Relaxed structures: LiZrSe2

A uniaxial stress strained LiZrSe2 along [0001]. Positive strain is tensile. The atoms and the rest of the lattice relaxed, so that the only stress is the imposed one.

LiZrSe2 (P-3m1), relaxed in LDA (GPAW):
{"group": "P-3m1", "cell": {"a": 3.646, "c": 6.529}, "sites": [["Li", "1a", 0, 0, 0], ["Se", "2d", "1/3", "2/3", 0.2447], ["Zr", "1b", 0, 0, 0.5]]}

LiZrSe2 (P-3m1), relaxed in r2SCAN+SOC (our DFT code):
{"group": "P-3m1", "cell": {"a": 3.743, "c": 6.668}, "sites": [["Li", "1a", 0, 0, 0], ["Se", "2d", "1/3", "2/3", 0.2495], ["Zr", "1b", 0, 0, 0.5]]}

LiZrSe2 (P-3m1), relaxed in TM (VASP):
{"group": "P-3m1", "cell": {"a": 3.687, "c": 6.625}, "sites": [["Li", "1a", 0, 0, 0], ["Se", "2d", "1/3", "2/3", 0.2438], ["Zr", "1b", 0, 0, 0.5]]}

LiZrSe2 (P-3m1), relaxed in HSEsol (our DFT code):
{"group": "P-3m1", "cell": {"a": 3.682, "c": 6.597}, "sites": [["Li", "1a", 0, 0, 0], ["Se", "2d", "1/3", "2/3", 0.2477], ["Zr", "1b", 0, 0, 0.5]]}

LiZrSe2 (P-3m1), -1.5% uniaxial strain along [0001], relaxed in r2SCAN (our DFT code):
{"group": "P-3m1", "cell": {"a": 3.753, "c": 6.567}, "sites": [["Li", "1a", 0, 0, 0], ["Se", "2d", "1/3", "2/3", 0.2473], ["Zr", "1b", 0, 0, 0.5]]}

LiZrSe2 (P-3m1), -1.5% uniaxial strain along [0001], relaxed in PBEsol (our DFT code):
{"group": "P-3m1", "cell": {"a": 3.688, "c": 6.514}, "sites": [["Li", "1a", 0, 0, 0], ["Se", "2d", "1/3", "2/3", 0.2438], ["Zr", "1b", 0, 0, 0.5]]}

LiZrSe2 (P-3m1), -1.5% uniaxial strain along [0001], relaxed in r2SCAN+SOC (our DFT code):
{"group": "P-3m1", "cell": {"a": 3.753, "c": 6.568}, "sites": [["Li", "1a", 0, 0, 0], ["Se", "2d", "1/3", "2/3", 0.2473], ["Zr", "1b", 0, 0, 0.5]]}

LiZrSe2 (P-3m1), -1.5% uniaxial strain along [0001], relaxed in TM (VASP):
{"group": "P-3m1", "cell": {"a": 3.697, "c": 6.526}, "sites": [["Li", "1a", 0, 0, 0], ["Se", "2d", "1/3", "2/3", 0.2417], ["Zr", "1b", 0, 0, 0.5]]}

LiZrSe2 (P-3m1), -1.5% uniaxial strain along [0001], relaxed in HSE06 (our DFT code):
{"group": "P-3m1", "cell": {"a": 3.726, "c": 6.553}, "sites": [["Li", "1a", 0, 0, 0], ["Se", "2d", "1/3", "2/3", 0.2467], ["Zr", "1b", 0, 0, 0.5]]}

LiZrSe2 (P-3m1), -1.5% uniaxial strain along [0001], relaxed in HSEsol (our DFT code):
{"group": "P-3m1", "cell": {"a": 3.691, "c": 6.499}, "sites": [["Li", "1a", 0, 0, 0], ["Se", "2d", "1/3", "2/3", 0.2454], ["Zr", "1b", 0, 0, 0.5]]}

LiZrSe2 (P-3m1), -0.75% uniaxial strain along [0001], relaxed in r2SCAN (our DFT code):
{"group": "P-3m1", "cell": {"a": 3.748, "c": 6.617}, "sites": [["Li", "1a", 0, 0, 0], ["Se", "2d", "1/3", "2/3", 0.2484], ["Zr", "1b", 0, 0, 0.5]]}

LiZrSe2 (P-3m1), -0.75% uniaxial strain along [0001], relaxed in PBEsol (our DFT code):
{"group": "P-3m1", "cell": {"a": 3.683, "c": 6.564}, "sites": [["Li", "1a", 0, 0, 0], ["Se", "2d", "1/3", "2/3", 0.2449], ["Zr", "1b", 0, 0, 0.5]]}

LiZrSe2 (P-3m1), -0.75% uniaxial strain along [0001], relaxed in r2SCAN+SOC (our DFT code):
{"group": "P-3m1", "cell": {"a": 3.748, "c": 6.618}, "sites": [["Li", "1a", 0, 0, 0], ["Se", "2d", "1/3", "2/3", 0.2484], ["Zr", "1b", 0, 0, 0.5]]}

LiZrSe2 (P-3m1), -0.75% uniaxial strain along [0001], relaxed in TM (VASP):
{"group": "P-3m1", "cell": {"a": 3.692, "c": 6.575}, "sites": [["Li", "1a", 0, 0, 0], ["Se", "2d", "1/3", "2/3", 0.2427], ["Zr", "1b", 0, 0, 0.5]]}

LiZrSe2 (P-3m1), -0.75% uniaxial strain along [0001], relaxed in HSE06 (our DFT code):
{"group": "P-3m1", "cell": {"a": 3.722, "c": 6.603}, "sites": [["Li", "1a", 0, 0, 0], ["Se", "2d", "1/3", "2/3", 0.2478], ["Zr", "1b", 0, 0, 0.5]]}

LiZrSe2 (P-3m1), -0.75% uniaxial strain along [0001], relaxed in HSEsol (our DFT code):
{"group": "P-3m1", "cell": {"a": 3.687, "c": 6.548}, "sites": [["Li", "1a", 0, 0, 0], ["Se", "2d", "1/3", "2/3", 0.2465], ["Zr", "1b", 0, 0, 0.5]]}

LiZrSe2 (P-3m1), +0.75% uniaxial strain along [0001], relaxed in r2SCAN (our DFT code):
{"group": "P-3m1", "cell": {"a": 3.739, "c": 6.717}, "sites": [["Li", "1a", 0, 0, 0], ["Se", "2d", "1/3", "2/3", 0.2506], ["Zr", "1b", 0, 0, 0.5]]}

LiZrSe2 (P-3m1), +0.75% uniaxial strain along [0001], relaxed in PBEsol (our DFT code):
{"group": "P-3m1", "cell": {"a": 3.672, "c": 6.663}, "sites": [["Li", "1a", 0, 0, 0], ["Se", "2d", "1/3", "2/3", 0.2471], ["Zr", "1b", 0, 0, 0.5]]}

LiZrSe2 (P-3m1), +0.75% uniaxial strain along [0001], relaxed in r2SCAN+SOC (our DFT code):
{"group": "P-3m1", "cell": {"a": 3.739, "c": 6.718}, "sites": [["Li", "1a", 0, 0, 0], ["Se", "2d", "1/3", "2/3", 0.2506], ["Zr", "1b", 0, 0, 0.5]]}

LiZrSe2 (P-3m1), +0.75% uniaxial strain along [0001], relaxed in TM (VASP):
{"group": "P-3m1", "cell": {"a": 3.681, "c": 6.675}, "sites": [["Li", "1a", 0, 0, 0], ["Se", "2d", "1/3", "2/3", 0.2449], ["Zr", "1b", 0, 0, 0.5]]}

LiZrSe2 (P-3m1), +0.75% uniaxial strain along [0001], relaxed in HSE06 (our DFT code):
{"group": "P-3m1", "cell": {"a": 3.713, "c": 6.702}, "sites": [["Li", "1a", 0, 0, 0], ["Se", "2d", "1/3", "2/3", 0.2501], ["Zr", "1b", 0, 0, 0.5]]}

LiZrSe2 (P-3m1), +0.75% uniaxial strain along [0001], relaxed in HSEsol (our DFT code):
{"group": "P-3m1", "cell": {"a": 3.678, "c": 6.647}, "sites": [["Li", "1a", 0, 0, 0], ["Se", "2d", "1/3", "2/3", 0.2489], ["Zr", "1b", 0, 0, 0.5]]}

LiZrSe2 (P-3m1), +1.5% uniaxial strain along [0001], relaxed in r2SCAN (our DFT code):
{"group": "P-3m1", "cell": {"a": 3.735, "c": 6.767}, "sites": [["Li", "1a", 0, 0, 0], ["Se", "2d", "1/3", "2/3", 0.2517], ["Zr", "1b", 0, 0, 0.5]]}

LiZrSe2 (P-3m1), +1.5% uniaxial strain along [0001], relaxed in PBEsol (our DFT code):
{"group": "P-3m1", "cell": {"a": 3.668, "c": 6.713}, "sites": [["Li", "1a", 0, 0, 0], ["Se", "2d", "1/3", "2/3", 0.2482], ["Zr", "1b", 0, 0, 0.5]]}

LiZrSe2 (P-3m1), +1.5% uniaxial strain along [0001], relaxed in LDA (GPAW):
{"group": "P-3m1", "cell": {"a": 3.636, "c": 6.627}, "sites": [["Li", "1a", 0, 0, 0], ["Se", "2d", "1/3", "2/3", 0.2469], ["Zr", "1b", 0, 0, 0.5]]}

LiZrSe2 (P-3m1), +1.5% uniaxial strain along [0001], relaxed in r2SCAN+SOC (our DFT code):
{"group": "P-3m1", "cell": {"a": 3.734, "c": 6.768}, "sites": [["Li", "1a", 0, 0, 0], ["Se", "2d", "1/3", "2/3", 0.2517], ["Zr", "1b", 0, 0, 0.5]]}

LiZrSe2 (P-3m1), +1.5% uniaxial strain along [0001], relaxed in TM (VASP):
{"group": "P-3m1", "cell": {"a": 3.676, "c": 6.725}, "sites": [["Li", "1a", 0, 0, 0], ["Se", "2d", "1/3", "2/3", 0.2459], ["Zr", "1b", 0, 0, 0.5]]}

LiZrSe2 (P-3m1), +1.5% uniaxial strain along [0001], relaxed in HSE06 (our DFT code):
{"group": "P-3m1", "cell": {"a": 3.709, "c": 6.752}, "sites": [["Li", "1a", 0, 0, 0], ["Se", "2d", "1/3", "2/3", 0.2513], ["Zr", "1b", 0, 0, 0.5]]}

LiZrSe2 (P-3m1), +1.5% uniaxial strain along [0001], relaxed in HSEsol (our DFT code):
{"group": "P-3m1", "cell": {"a": 3.673, "c": 6.697}, "sites": [["Li", "1a", 0, 0, 0], ["Se", "2d", "1/3", "2/3", 0.25], ["Zr", "1b", 0, 0, 0.5]]}

LiZrSe2 (P-3m1), +1.5% uniaxial strain along [0001], other dimensions held, relaxed in r2SCAN (our DFT code):
{"group": "P-3m1", "cell": {"a": 3.743, "c": 6.767}, "sites": [["Li", "1a", 0, 0, 0], ["Se", "2d", "1/3", "2/3", 0.2521], ["Zr", "1b", 0, 0, 0.5]]}

LiZrSe2 (P-3m1), +1.5% uniaxial strain along [0001], other dimensions held, relaxed in PBEsol (our DFT code):
{"group": "P-3m1", "cell": {"a": 3.678, "c": 6.713}, "sites": [["Li", "1a", 0, 0, 0], ["Se", "2d", "1/3", "2/3", 0.2487], ["Zr", "1b", 0, 0, 0.5]]}

LiZrSe2 (P-3m1), +1.5% uniaxial strain along [0001], other dimensions held, relaxed in r2SCAN+SOC (our DFT code):
{"group": "P-3m1", "cell": {"a": 3.743, "c": 6.768}, "sites": [["Li", "1a", 0, 0, 0], ["Se", "2d", "1/3", "2/3", 0.2521], ["Zr", "1b", 0, 0, 0.5]]}

LiZrSe2 (P-3m1), +1.5% uniaxial strain along [0001], other dimensions held, relaxed in TM (VASP):
{"group": "P-3m1", "cell": {"a": 3.687, "c": 6.725}, "sites": [["Li", "1a", 0, 0, 0], ["Se", "2d", "1/3", "2/3", 0.2464], ["Zr", "1b", 0, 0, 0.5]]}

LiZrSe2 (P-3m1), +1.5% uniaxial strain along [0001], other dimensions held, relaxed in HSE06 (our DFT code):
{"group": "P-3m1", "cell": {"a": 3.717, "c": 6.752}, "sites": [["Li", "1a", 0, 0, 0], ["Se", "2d", "1/3", "2/3", 0.2517], ["Zr", "1b", 0, 0, 0.5]]}

LiZrSe2 (P-3m1), +1.5% uniaxial strain along [0001], other dimensions held, relaxed in HSEsol (our DFT code):
{"group": "P-3m1", "cell": {"a": 3.682, "c": 6.697}, "sites": [["Li", "1a", 0, 0, 0], ["Se", "2d", "1/3", "2/3", 0.2504], ["Zr", "1b", 0, 0, 0.5]]}
